Relaxed structures: BaPdSiGe2

In BaPdSiGe2, a fraction x of the Ba atoms was replaced by Sr. Every composition used one cell of 10 atoms with 2 of these sites, and the atoms and the lattice relaxed.

BaPdSiGe2 (Fmm2), relaxed in PBEsol (our DFT code):
{"group": "Fmm2", "cell": {"a": 6.352, "b": 6.372, "c": 10.096}, "sites": [["Ba", "4a", 0, 0, 0.0004], ["Ge", "8b", 0.25, 0.25, 0.2461], ["Pd", "4a", 0, 0, 0.3619], ["Si", "4a", 0, 0, 0.6057]]}

BaPdSiGe2 (Fmm2), relaxed in WC (GPAW):
{"group": "Fmm2", "cell": {"a": 6.376, "b": 6.39, "c": 10.138}, "sites": [["Ba", "4a", 0, 0, 0.0002], ["Ge", "8b", 0.25, 0.25, 0.2463], ["Pd", "4a", 0, 0, 0.3617], ["Si", "4a", 0, 0, 0.6058]]}

BaPdSiGe2 (Fmm2), relaxed in vdW-DF3-opt1 (Quantum ESPRESSO):
{"group": "Fmm2", "cell": {"a": 6.395, "b": 6.418, "c": 10.136}, "sites": [["Ba", "4a", 0, 0, 0.9995], ["Ge", "8b", 0.25, 0.25, 0.2461], ["Pd", "4a", 0, 0, 0.362], ["Si", "4a", 0, 0, 0.6066]]}

BaSrPd2Si2Ge4 (Amm2), relaxed in PBEsol (our DFT code):
{"group": "Amm2", "cell": {"a": 6.302, "b": 6.316, "c": 10.027}, "sites": [["Ba", "2b", 0.5, 0, 0.5006], ["Ge", "8f", 0.2468, 0.2476, 0.2543], ["Pd", "2a", 0, 0, 0.6375], ["Pd", "2b", 0.5, 0, 0.1354], ["Si", "2a", 0, 0, 0.3963], ["Si", "2b", 0.5, 0, 0.8936], ["Sr", "2a", 0, 0, 0.9988]]}

BaSrPd2Si2Ge4 (Amm2), relaxed in WC (GPAW):
{"group": "Amm2", "cell": {"a": 6.321, "b": 6.331, "c": 10.067}, "sites": [["Ba", "2b", 0.5, 0, 0.5007], ["Ge", "8f", 0.2467, 0.2476, 0.2541], ["Pd", "2a", 0, 0, 0.6376], ["Pd", "2b", 0.5, 0, 0.1356], ["Si", "2a", 0, 0, 0.3963], ["Si", "2b", 0.5, 0, 0.8938], ["Sr", "2a", 0, 0, 0.9989]]}

BaSrPd2Si2Ge4 (Amm2), relaxed in vdW-DF3-opt1 (Quantum ESPRESSO):
{"group": "Amm2", "cell": {"a": 6.342, "b": 6.358, "c": 10.048}, "sites": [["Ba", "2b", 0.5, 0, 0.5018], ["Ge", "8f", 0.2459, 0.2471, 0.2543], ["Pd", "2a", 0, 0, 0.6374], ["Pd", "2b", 0.5, 0, 0.1352], ["Si", "2a", 0, 0, 0.3957], ["Si", "2b", 0.5, 0, 0.8927], ["Sr", "2a", 0, 0, 0.9995]]}

SrPdSiGe2 (Fmm2), relaxed in r2SCAN (our DFT code):
{"group": "Fmm2", "cell": {"a": 6.284, "b": 6.308, "c": 10.039}, "sites": [["Ge", "8b", 0.25, 0.25, 0.2452], ["Pd", "4a", 0, 0, 0.3652], ["Si", "4a", 0, 0, 0.6055], ["Sr", "4a", 0, 0, 0.9993]]}

SrPdSiGe2 (Fmm2), relaxed in PBEsol (our DFT code):
{"group": "Fmm2", "cell": {"a": 6.234, "b": 6.263, "c": 9.973}, "sites": [["Ge", "8b", 0.25, 0.25, 0.2453], ["Pd", "4a", 0, 0, 0.3652], ["Si", "4a", 0, 0, 0.6043], ["Sr", "4a", 0, 0, 0.0003]]}

SrPdSiGe2 (Fmm2), relaxed in WC (GPAW):
{"group": "Fmm2", "cell": {"a": 6.25, "b": 6.269, "c": 10.02}, "sites": [["Ge", "8b", 0.25, 0.25, 0.2454], ["Pd", "4a", 0, 0, 0.3652], ["Si", "4a", 0, 0, 0.604], ["Sr", "4a", 0, 0, 0.0003]]}

SrPdSiGe2 (Fmm2), relaxed in vdW-DF3-opt1 (Quantum ESPRESSO):
{"group": "Fmm2", "cell": {"a": 6.265, "b": 6.299, "c": 9.985}, "sites": [["Ge", "8b", 0.25, 0.25, 0.2453], ["Pd", "4a", 0, 0, 0.3655], ["Si", "4a", 0, 0, 0.605], ["Sr", "4a", 0, 0, 0.9994]]}
